Monoclinic Pd2Cu2Sn from first principles

The starting structure is a calculated one from the Alexandria database (agm003393869).

Method
The geometry is from r2SCAN (VASP, 500 eV cutoff) under symmetry constraints. Single-point runs followed with the hybrid HSE06 (VASP). Values from PBEsol (VASP) and the machine-learned potential PET-OMat-S follow a separate relaxation.

Computing times, on virtual CPUs of a shared Intel Xeon server
Method | k-points | One run
r2SCAN (VASP) | 10×10×8 | 4.3 min on 12 CPUs
PBEsol (VASP) | 10×10×8 | 3.7 min on 1 CPU
LAK (VASP) | 10×10×8 | 5.6 min on 8 CPUs
MS-B86bl (VASP) | 10×10×8 | 2.6 min on 16 CPUs
HSE06 (VASP) | 8×8×6 | 29 min on 16 CPUs
PET-OMat-S | n/a | under 1 s on 1 CPU
One run is the wall time to compute the 5-atom cell from scratch, at fixed geometry with those k-points, plus any analysis of its bands, orbitals and charges, which differs between methods. HSE06 (VASP) takes its exact exchange from every second k-point along each axis.

Optical values are for the mean permittivity over polarisations, from direct transitions, broadened by 0.1 eV or more, and lack excitons, local fields and phonons. They have a k-mesh of their own (18×18×14), which can leave them a few per cent off. Free electrons have Gaussian fillings of 0.2 eV here, and an assumed damping of 0.1 eV. In tests on known metals, the reflectance of orange or red light was typically 5 points off, but up to 30 in coloured ones such as copper and gold. In tests on known crystals, the index and extinction at 193 nm were typically 0.1 off, and at times 0.6. HSE06 tends to make a metal's bands too wide and its moments too large, so a GGA is often nearer to measurement. The density of states is a broadened average over interpolated bands, and can be 20% or more from the value at the Fermi level itself.

Structure
The crystal is monoclinic (C2/m). Its primitive cell in POSCAR format:
Pd2Cu2Sn
1.0
-2.0143 -4.0877 0.0139
2.0143 -4.0877 0.0139
0 3.7269 4.4814
Cu Pd Sn
2 2 1
Direct
0.1862 0.1862 0.584
0.8138 0.8138 0.416
0.408 0.408 0.2015
0.592 0.592 0.7985
0 0 0

Properties
Property | r2SCAN | HSE06 | PBEsol | PET-OMat-S
Formation energy (eV/atom) | −0.244 | n/a | −0.275 | −0.269
Volume per atom (Å³) | 14.80 | n/a | 14.50 | 15.15
Reflectance at 589 nm (%) | 60.0 | n/a | 58.3 | n/a
Refractive index at 589 nm | 1.58 | n/a | 1.74 | n/a
Extinction coefficient at 193 nm | 1.72 | n/a | 1.78 | n/a
Bulk modulus (GPa) | n/a | n/a | 158 | 135
Density of states at E_F (states/eV per atom) | 0.37 | 0.29 | 0.39 | n/a
Shear modulus (GPa) | n/a | n/a | 35 | 30
Debye temperature from elasticity (K) | n/a | n/a | 251 | 237

It has no band gap in r2SCAN. It has none in HSE06 either.

Stability
At 0 K, PBEsol finds no imaginary vibration at the zone centre.